Computed properties of PbHg2ZnTe4 (Amm2)

This crystal was built from CdHg2ZnTe4 (Pmm2; itself made from MgCdTe2 by substitution) by replacing Cd by Pb, then rearranging the Pb and Hg atoms into a pattern of space group Amm2.

VASP relaxed the cell in PBEsol, with PBE PAW potentials (Zn, Te, Hg, Pb_d), a 450 eV cutoff, Gaussian smearing of 0.1 eV. A copy was also relaxed with the machine-learned potential MACE-MPA-0.

Computing times, on virtual CPUs of a shared server
Method | k-points | One run
PBEsol (VASP) | 4×4×3 | 3.4 min on 8 CPUs
MACE-MPA-0 | n/a | under 1 s on 1 CPU
One run is the wall time to compute the 16-atom cell from scratch, at fixed geometry with those k-points, plus any analysis of its bands, orbitals and charges, which differs between methods.

A machine-learned potential finds that this structure, once disturbed, distorts and gains at least 17 meV per atom.

Orthorhombic, Amm2 (No. 38), with a = 9.145 Å, b = 9.287 Å, c = 13.399 Å
Zn 4e (1/2, 0.246, 0.2478)
Hg 4d (0, 0.240, 0.2522), 4c (0.262, 0, 0.5009)
Te 2a (0, 0, 0.8622), 2a (0, 0, 0.3828), 8f (0.261, 0.264, 0.1382), 2b (1/2, 0, 0.8404), 2b (1/2, 0, 0.3610)
Pb 4c (0.262, 0, 0.9995)

Zn has 4 Te at 2.64 to 2.74 Å; Hg has 4 Te at 2.83 to 2.87 Å.

At 0 K, MACE-MPA-0 finds it unstable against strain. In PBEsol another ordering, of space group P1, lies 43 meV/atom lower.

Property | PBEsol | MACE-MPA-0
Formation energy (eV/atom) | −0.141 | −0.234
Volume per atom (Å³) | 35.56 | 38.20

It has no band gap in PBEsol.